Relaxed structures: W2SeTe3

A uniaxial stress strained W2SeTe3 along [010]. Positive strain is tensile. Indices refer to the conventional cell of the ordered crystal (Pm). The atoms and the rest of the lattice relaxed, so that the only stress is the imposed one.

W2SeTe3 (Pm), relaxed in r2SCAN+D3(BJ) (VASP):
{"group": "Pm", "cell": {"a": 6.189, "b": 3.437, "c": 14.086, "beta": 93.75}, "sites": [["Se", "1b", 0.1167, 0.5, 0.8629], ["Se", "1b", 0.8074, 0.5, 0.0824], ["Te", "1a", 0.2272, 0, 0.5989], ["Te", "1a", 0.3203, 0, 0.1413], ["Te", "1a", 0.6234, 0, 0.882], ["Te", "1a", 0.8406, 0, 0.3424], ["Te", "1b", 0.3399, 0.5, 0.3878], ["Te", "1b", 0.726, 0.5, 0.6409], ["W", "1a", 0.0316, 0, 0.9864], ["W", "1a", 0.6062, 0, 0.4996], ["W", "1b", 0.3999, 0.5, 0.0002], ["W", "1b", 0.9609, 0.5, 0.4847]]}

W2SeTe3 (Pm), relaxed in rev-vdW-DF2 (VASP):
{"group": "Pm", "cell": {"a": 6.203, "b": 3.437, "c": 14.061, "beta": 93.6}, "sites": [["Se", "1b", 0.1182, 0.5, 0.8611], ["Se", "1b", 0.8058, 0.5, 0.0836], ["Te", "1a", 0.2274, 0, 0.5998], ["Te", "1a", 0.3179, 0, 0.1436], ["Te", "1a", 0.6237, 0, 0.8815], ["Te", "1a", 0.8404, 0, 0.3398], ["Te", "1b", 0.3408, 0.5, 0.3867], ["Te", "1b", 0.7268, 0.5, 0.6427], ["W", "1a", 0.0315, 0, 0.9863], ["W", "1a", 0.6073, 0, 0.4996], ["W", "1b", 0.3993, 0.5, 0.0007], ["W", "1b", 0.9608, 0.5, 0.4841]]}

W2SeTe3 (Pm), -1.5% uniaxial strain along [010], relaxed in r2SCAN+D3(BJ) (VASP):
{"group": "Pm", "cell": {"a": 6.21, "b": 3.385, "c": 14.179, "beta": 93.93}, "sites": [["Se", "1b", 0.1153, 0.5, 0.8629], ["Se", "1b", 0.8054, 0.5, 0.0823], ["Te", "1a", 0.2314, 0, 0.5994], ["Te", "1a", 0.3192, 0, 0.1407], ["Te", "1a", 0.6227, 0, 0.8817], ["Te", "1a", 0.8399, 0, 0.343], ["Te", "1b", 0.3383, 0.5, 0.3879], ["Te", "1b", 0.7295, 0.5, 0.6407], ["W", "1a", 0.0301, 0, 0.9865], ["W", "1a", 0.6072, 0, 0.4995], ["W", "1b", 0.3984, 0.5, 0.9995], ["W", "1b", 0.9625, 0.5, 0.4853]]}

W2SeTe3 (Pm), -1.5% uniaxial strain along [010], relaxed in rev-vdW-DF2 (VASP):
{"group": "Pm", "cell": {"a": 6.224, "b": 3.386, "c": 14.171, "beta": 93.73}, "sites": [["Se", "1b", 0.1168, 0.5, 0.8613], ["Se", "1b", 0.8034, 0.5, 0.0834], ["Te", "1a", 0.2317, 0, 0.6002], ["Te", "1a", 0.3165, 0, 0.1427], ["Te", "1a", 0.6232, 0, 0.8812], ["Te", "1a", 0.8404, 0, 0.3407], ["Te", "1b", 0.3394, 0.5, 0.3868], ["Te", "1b", 0.73, 0.5, 0.6424], ["W", "1a", 0.0297, 0, 0.9864], ["W", "1a", 0.6084, 0, 0.4994], ["W", "1b", 0.3978, 0.5, 0], ["W", "1b", 0.9628, 0.5, 0.4849]]}

W2SeTe3 (Pm), +1.5% uniaxial strain along [010], relaxed in r2SCAN+D3(BJ) (VASP):
{"group": "Pm", "cell": {"a": 6.172, "b": 3.488, "c": 13.975, "beta": 93.47}, "sites": [["Se", "1b", 0.1171, 0.5, 0.8628], ["Se", "1b", 0.8072, 0.5, 0.0826], ["Te", "1a", 0.224, 0, 0.5985], ["Te", "1a", 0.319, 0, 0.1421], ["Te", "1a", 0.6229, 0, 0.8823], ["Te", "1a", 0.8432, 0, 0.3414], ["Te", "1b", 0.3438, 0.5, 0.3878], ["Te", "1b", 0.7237, 0.5, 0.6411], ["W", "1a", 0.0316, 0, 0.9863], ["W", "1a", 0.6069, 0, 0.4997], ["W", "1b", 0.3997, 0.5, 0.0008], ["W", "1b", 0.9609, 0.5, 0.4839]]}

W2SeTe3 (Pm), +1.5% uniaxial strain along [010], relaxed in rev-vdW-DF2 (VASP):
{"group": "Pm", "cell": {"a": 6.186, "b": 3.489, "c": 13.933, "beta": 93.4}, "sites": [["Se", "1b", 0.119, 0.5, 0.8609], ["Se", "1b", 0.807, 0.5, 0.084], ["Te", "1a", 0.2234, 0, 0.5993], ["Te", "1a", 0.3182, 0, 0.1447], ["Te", "1a", 0.6237, 0, 0.8818], ["Te", "1a", 0.8418, 0, 0.3386], ["Te", "1b", 0.3435, 0.5, 0.3865], ["Te", "1b", 0.7239, 0.5, 0.6431], ["W", "1a", 0.0325, 0, 0.9863], ["W", "1a", 0.6073, 0, 0.4995], ["W", "1b", 0.4, 0.5, 0.0015], ["W", "1b", 0.9598, 0.5, 0.4833]]}

W2SeTe3 (Pm), +3% uniaxial strain along [010], relaxed in r2SCAN+D3(BJ) (VASP):
{"group": "Pm", "cell": {"a": 6.156, "b": 3.54, "c": 13.864, "beta": 93.35}, "sites": [["Se", "1b", 0.1181, 0.5, 0.8628], ["Se", "1b", 0.8091, 0.5, 0.0829], ["Te", "1a", 0.2203, 0, 0.5981], ["Te", "1a", 0.3204, 0, 0.143], ["Te", "1a", 0.6232, 0, 0.8827], ["Te", "1a", 0.844, 0, 0.3404], ["Te", "1b", 0.345, 0.5, 0.3875], ["Te", "1b", 0.7204, 0.5, 0.6413], ["W", "1a", 0.0331, 0, 0.9865], ["W", "1a", 0.6062, 0, 0.4995], ["W", "1b", 0.401, 0.5, 0.0015], ["W", "1b", 0.9592, 0.5, 0.4832]]}

W2SeTe3 (Pm), +3% uniaxial strain along [010], relaxed in rev-vdW-DF2 (VASP):
{"group": "Pm", "cell": {"a": 6.17, "b": 3.54, "c": 13.811, "beta": 93.29}, "sites": [["Se", "1b", 0.1206, 0.5, 0.8607], ["Se", "1b", 0.8097, 0.5, 0.0842], ["Te", "1a", 0.2189, 0, 0.5989], ["Te", "1a", 0.3206, 0, 0.1457], ["Te", "1a", 0.6247, 0, 0.8821], ["Te", "1a", 0.8419, 0, 0.3374], ["Te", "1b", 0.344, 0.5, 0.3863], ["Te", "1b", 0.7198, 0.5, 0.6434], ["W", "1a", 0.0348, 0, 0.9864], ["W", "1a", 0.6059, 0, 0.4994], ["W", "1b", 0.4019, 0.5, 0.0022], ["W", "1b", 0.9573, 0.5, 0.4825]]}

W2SeTe3 (Pm), +3% uniaxial strain along [010], other dimensions held, relaxed in r2SCAN+D3(BJ) (VASP):
{"group": "Pm", "cell": {"a": 6.189, "b": 3.54, "c": 14.085, "beta": 93.75}, "sites": [["Se", "1b", 0.1182, 0.5, 0.8648], ["Se", "1b", 0.8126, 0.5, 0.0813], ["Te", "1a", 0.2201, 0, 0.5965], ["Te", "1a", 0.3248, 0, 0.1406], ["Te", "1a", 0.6242, 0, 0.8841], ["Te", "1a", 0.8397, 0, 0.3431], ["Te", "1b", 0.3407, 0.5, 0.3889], ["Te", "1b", 0.7206, 0.5, 0.6392], ["W", "1a", 0.0351, 0, 0.9866], ["W", "1a", 0.604, 0, 0.4995], ["W", "1b", 0.403, 0.5, 0.0012], ["W", "1b", 0.9568, 0.5, 0.4836]]}

W2SeTe3 (Pm), +3% uniaxial strain along [010], other dimensions held, relaxed in rev-vdW-DF2 (VASP):
{"group": "Pm", "cell": {"a": 6.203, "b": 3.54, "c": 14.062, "beta": 93.6}, "sites": [["Se", "1b", 0.1204, 0.5, 0.8636], ["Se", "1b", 0.8123, 0.5, 0.083], ["Te", "1a", 0.2189, 0, 0.5966], ["Te", "1a", 0.324, 0, 0.1435], ["Te", "1a", 0.6258, 0, 0.8841], ["Te", "1a", 0.8385, 0, 0.34], ["Te", "1b", 0.3405, 0.5, 0.3875], ["Te", "1b", 0.7202, 0.5, 0.6405], ["W", "1a", 0.0364, 0, 0.9871], ["W", "1a", 0.6043, 0, 0.4989], ["W", "1b", 0.4034, 0.5, 0.0023], ["W", "1b", 0.9554, 0.5, 0.4825]]}
